Relaxed structures: Pt3TeS3Se2

In Pt3TeS3Se2, one S atom in 12 (site 1 of 3) was replaced by O, P or Sb. All runs used one cell of 36 atoms, in which the atoms and the lattice relaxed.

Pt3TeS3Se2 (P3m1), relaxed in rVV10:
{"group": "P3m1", "cell": {"a": 3.783, "c": 15.214}, "sites": [["Pt", "1b", "1/3", "2/3", 0.3204], ["Pt", "1b", "1/3", "2/3", 0.6718], ["Pt", "1b", "1/3", "2/3", 0.9962], ["S", "1a", 0, 0, 0.2388], ["S", "1a", 0, 0, 0.5935], ["S", "1a", 0, 0, 0.9179], ["Se", "1c", "2/3", "1/3", 0.0828], ["Se", "1c", "2/3", "1/3", 0.7588], ["Te", "1c", "2/3", "1/3", 0.4198]]}

O substituting for S (site 1 of 3) in Pt3TeS3Se2 (P3m1), 1 in 12, relaxed in r2SCAN+D3(BJ):
{"group": "P3m1", "cell": {"a": 7.357, "c": 15.251}, "sites": [["O", "1a", 0, 0, 0.2566], ["Pt", "1c", "2/3", "1/3", 0.0004], ["Pt", "1c", "2/3", "1/3", 0.3168], ["Pt", "1c", "2/3", "1/3", 0.6724], ["Pt", "3d", 0.1622, 0.3243, 0.3151], ["Pt", "3d", 0.1666, 0.3331, 0.9982], ["Pt", "3d", 0.1668, 0.3335, 0.6734], ["S", "1a", 0, 0, 0.5962], ["S", "1a", 0, 0, 0.921], ["S", "3d", 0.0016, 0.5008, 0.5955], ["S", "3d", 0.5012, 0.0024, 0.9217], ["S", "3d", 0.5013, 0.0026, 0.2352], ["Se", "1b", "1/3", "2/3", 0.0829], ["Se", "1b", "1/3", "2/3", 0.759], ["Se", "3d", 0.3301, 0.1651, 0.0848], ["Se", "3d", 0.3342, 0.1671, 0.7585], ["Te", "1b", "1/3", "2/3", 0.4025], ["Te", "3d", 0.3329, 0.1664, 0.415]]}

O substituting for S (site 1 of 3) in Pt3TeS3Se2 (P3m1), 1 in 12, relaxed in rVV10:
{"group": "P3m1", "cell": {"a": 7.527, "c": 15.184}, "sites": [["O", "1a", 0, 0, 0.2563], ["Pt", "1c", "2/3", "1/3", 0.3189], ["Pt", "1c", "2/3", "1/3", 0.6705], ["Pt", "1c", "2/3", "1/3", 0.9997], ["Pt", "3d", 0.1624, 0.3248, 0.3171], ["Pt", "3d", 0.1665, 0.3331, 0.9977], ["Pt", "3d", 0.1668, 0.3336, 0.6715], ["S", "1a", 0, 0, 0.5928], ["S", "1a", 0, 0, 0.919], ["S", "3d", 0.0016, 0.5008, 0.5919], ["S", "3d", 0.5011, 0.0022, 0.9195], ["S", "3d", 0.5014, 0.0027, 0.2356], ["Se", "1b", "1/3", "2/3", 0.0843], ["Se", "1b", "1/3", "2/3", 0.7593], ["Se", "3d", 0.3303, 0.1652, 0.0864], ["Se", "3d", 0.3342, 0.1671, 0.7588], ["Te", "1b", "1/3", "2/3", 0.4074], ["Te", "3d", 0.3325, 0.1662, 0.4187]]}

O substituting for S (site 1 of 3) in Pt3TeS3Se2 (P3m1), 1 in 12, relaxed in HSE06+D3(BJ):
{"group": "P3m1", "cell": {"a": 7.319, "c": 14.086}, "sites": [["O", "1a", 0, 0, 0.2567], ["Pt", "1c", "2/3", "1/3", 0.3208], ["Pt", "1c", "2/3", "1/3", 0.6689], ["Pt", "1c", "2/3", "1/3", 0.9989], ["Pt", "3d", 0.1619, 0.3238, 0.3184], ["Pt", "3d", 0.1665, 0.3331, 0.9963], ["Pt", "3d", 0.1668, 0.3336, 0.6703], ["S", "1a", 0, 0, 0.5889], ["S", "1a", 0, 0, 0.9146], ["S", "3d", 0.0022, 0.5011, 0.5879], ["S", "3d", 0.5011, 0.0023, 0.2345], ["S", "3d", 0.5013, 0.0026, 0.9156], ["Se", "1b", "1/3", "2/3", 0.0866], ["Se", "1b", "1/3", "2/3", 0.7616], ["Se", "3d", 0.3296, 0.1648, 0.0886], ["Se", "3d", 0.3345, 0.1672, 0.761], ["Te", "1b", "1/3", "2/3", 0.4113], ["Te", "3d", 0.3327, 0.1664, 0.4247]]}

P substituting for S (site 1 of 3) in Pt3TeS3Se2 (P3m1), 1 in 12, relaxed in r2SCAN+D3(BJ):
{"group": "P3m1", "cell": {"a": 7.391, "c": 15.207}, "sites": [["P", "1a", 0, 0, 0.2382], ["Pt", "1c", "2/3", "1/3", 0.0012], ["Pt", "1c", "2/3", "1/3", 0.3126], ["Pt", "1c", "2/3", "1/3", 0.676], ["Pt", "3d", 0.1666, 0.3331, 0.9996], ["Pt", "3d", 0.1666, 0.3332, 0.6748], ["Pt", "3d", 0.1671, 0.3342, 0.3118], ["S", "1a", 0, 0, 0.5977], ["S", "1a", 0, 0, 0.9226], ["S", "3d", 0.0003, 0.5001, 0.2333], ["S", "3d", 0.5006, 0.0011, 0.9234], ["S", "3d", 0.5008, 0.0016, 0.5979], ["Se", "1b", "1/3", "2/3", 0.0838], ["Se", "1b", "1/3", "2/3", 0.7597], ["Se", "3d", 0.3294, 0.1647, 0.0852], ["Se", "3d", 0.3323, 0.1662, 0.7601], ["Te", "1b", "1/3", "2/3", 0.4221], ["Te", "3d", 0.3302, 0.1651, 0.4092]]}

P substituting for S (site 1 of 3) in Pt3TeS3Se2 (P3m1), 1 in 12, relaxed in rVV10:
{"group": "P3m1", "cell": {"a": 7.562, "c": 15.211}, "sites": [["P", "1a", 0, 0, 0.2414], ["Pt", "1c", "2/3", "1/3", 0.3168], ["Pt", "1c", "2/3", "1/3", 0.6734], ["Pt", "1c", "2/3", "1/3", 0.9987], ["Pt", "3d", 0.1666, 0.3332, 0.6726], ["Pt", "3d", 0.1666, 0.3332, 0.9974], ["Pt", "3d", 0.1667, 0.3333, 0.3162], ["S", "1a", 0, 0, 0.5942], ["S", "1a", 0, 0, 0.9189], ["S", "3d", 0.0007, 0.5004, 0.236], ["S", "3d", 0.5004, 0.0008, 0.9197], ["S", "3d", 0.5005, 0.0009, 0.5943], ["Se", "1b", "1/3", "2/3", 0.0836], ["Se", "1b", "1/3", "2/3", 0.7594], ["Se", "3d", 0.3298, 0.1649, 0.0846], ["Se", "3d", 0.3327, 0.1663, 0.7596], ["Te", "1b", "1/3", "2/3", 0.427], ["Te", "3d", 0.3309, 0.1654, 0.415]]}

P substituting for S (site 1 of 3) in Pt3TeS3Se2 (P3m1), 1 in 12, relaxed in HSE06+D3(BJ) (doubtful: it relaxed to a cell whose proportions differ from the given one's by over 8%):
{"group": "P3m1", "cell": {"a": 7.358, "c": 14.006}, "sites": [["P", "1a", 0, 0, 0.2368], ["Pt", "1c", "2/3", "1/3", 0.3181], ["Pt", "1c", "2/3", "1/3", 0.6717], ["Pt", "1c", "2/3", "1/3", 0.9985], ["Pt", "3d", 0.1666, 0.3332, 0.6709], ["Pt", "3d", 0.1666, 0.3332, 0.997], ["Pt", "3d", 0.1672, 0.3345, 0.3179], ["S", "1a", 0, 0, 0.5895], ["S", "1a", 0, 0, 0.9155], ["S", "3d", 0.0006, 0.5003, 0.2343], ["S", "3d", 0.5004, 0.0007, 0.9164], ["S", "3d", 0.5004, 0.0008, 0.5896], ["Se", "1b", "1/3", "2/3", 0.0868], ["Se", "1b", "1/3", "2/3", 0.7619], ["Se", "3d", 0.3287, 0.1643, 0.0884], ["Se", "3d", 0.3328, 0.1664, 0.7619], ["Te", "1b", "1/3", "2/3", 0.4307], ["Te", "3d", 0.3309, 0.1655, 0.4206]]}

Sb substituting for S (site 1 of 3) in Pt3TeS3Se2 (P3m1), 1 in 12, relaxed in r2SCAN+D3(BJ):
{"group": "P3m1", "cell": {"a": 7.423, "c": 15.331}, "sites": [["Pt", "1c", "2/3", "1/3", 0.3154], ["Pt", "1c", "2/3", "1/3", 0.6769], ["Pt", "1c", "2/3", "1/3", 0.996], ["Pt", "3d", 0.1665, 0.333, 0.6755], ["Pt", "3d", 0.1669, 0.3338, 0.9963], ["Pt", "3d", 0.1731, 0.3462, 0.3174], ["S", "1a", 0, 0, 0.5992], ["S", "1a", 0, 0, 0.9197], ["S", "3d", 0.0013, 0.5007, 0.9206], ["S", "3d", 0.0031, 0.5015, 0.2381], ["S", "3d", 0.5008, 0.0016, 0.5998], ["Sb", "1a", 0, 0, 0.2245], ["Se", "1b", "1/3", "2/3", 0.0805], ["Se", "1b", "1/3", "2/3", 0.7591], ["Se", "3d", 0.3311, 0.1656, 0.0801], ["Se", "3d", 0.3322, 0.1661, 0.7596], ["Te", "1b", "1/3", "2/3", 0.4349], ["Te", "3d", 0.3301, 0.1651, 0.4105]]}

Sb substituting for S (site 1 of 3) in Pt3TeS3Se2 (P3m1), 1 in 12, relaxed in rVV10:
{"group": "P3m1", "cell": {"a": 7.595, "c": 15.325}, "sites": [["Pt", "1c", "2/3", "1/3", 0.3201], ["Pt", "1c", "2/3", "1/3", 0.6739], ["Pt", "1c", "2/3", "1/3", 0.9932], ["Pt", "3d", 0.1664, 0.3328, 0.673], ["Pt", "3d", 0.167, 0.3341, 0.9938], ["Pt", "3d", 0.1729, 0.3458, 0.3227], ["S", "1a", 0, 0, 0.5954], ["S", "1a", 0, 0, 0.9156], ["S", "3d", 0.0018, 0.5009, 0.9166], ["S", "3d", 0.0043, 0.5021, 0.2416], ["S", "3d", 0.5003, 0.0006, 0.5958], ["Sb", "1a", 0, 0, 0.2272], ["Se", "1b", "1/3", "2/3", 0.0802], ["Se", "1b", "1/3", "2/3", 0.7586], ["Se", "3d", 0.3317, 0.1659, 0.0791], ["Se", "3d", 0.3326, 0.1663, 0.7588], ["Te", "1b", "1/3", "2/3", 0.4408], ["Te", "3d", 0.3308, 0.1654, 0.4169]]}

Sb substituting for S (site 1 of 3) in Pt3TeS3Se2 (P3m1), 1 in 12, relaxed in HSE06+D3(BJ):
{"group": "P3m1", "cell": {"a": 7.387, "c": 14.171}, "sites": [["Pt", "1c", "2/3", "1/3", 0.3206], ["Pt", "1c", "2/3", "1/3", 0.6731], ["Pt", "1c", "2/3", "1/3", 0.9923], ["Pt", "3d", 0.1664, 0.3327, 0.6716], ["Pt", "3d", 0.1671, 0.3341, 0.9935], ["Pt", "3d", 0.1732, 0.3465, 0.3242], ["S", "1a", 0, 0, 0.591], ["S", "1a", 0, 0, 0.9126], ["S", "3d", 0.002, 0.501, 0.9134], ["S", "3d", 0.0033, 0.5016, 0.2391], ["S", "3d", 0.5007, 0.0014, 0.5918], ["Sb", "1a", 0, 0, 0.2259], ["Se", "1b", "1/3", "2/3", 0.0834], ["Se", "1b", "1/3", "2/3", 0.7608], ["Se", "3d", 0.332, 0.166, 0.0821], ["Se", "3d", 0.3323, 0.1661, 0.7611], ["Te", "1b", "1/3", "2/3", 0.4438], ["Te", "3d", 0.3317, 0.1658, 0.4221]]}
